Relaxed structures: HfTi3O8

In HfTi3O8, every Ti atom was replaced by V, Zr or Sn. Each began in the structure of HfTi3O8, and the atoms and the lattice relaxed within its symmetry.

HfV3O8 (Pm), spin-polarized, relaxed in PBEsol (VASP):
{"group": "Pm", "cell": {"a": 5.858, "b": 3.781, "c": 8.872, "beta": 91.21}, "sites": [["Hf", "1b", 0.9924, 0.5, 0.3638], ["O", "1a", 0.058, 0, 0.4294], ["O", "1a", 0.2648, 0, 0.7472], ["O", "1a", 0.5185, 0, 0.0791], ["O", "1a", 0.7708, 0, 0.7684], ["O", "1b", 0.2134, 0.5, 0.1965], ["O", "1b", 0.5011, 0.5, 0.9126], ["O", "1b", 0.6974, 0.5, 0.2695], ["O", "1b", 0.9754, 0.5, 0.5966], ["V", "1a", 0.0099, 0, 0.6477], ["V", "1a", 0.5167, 0, 0.8668], ["V", "1b", 0.4815, 0.5, 0.1225]]}
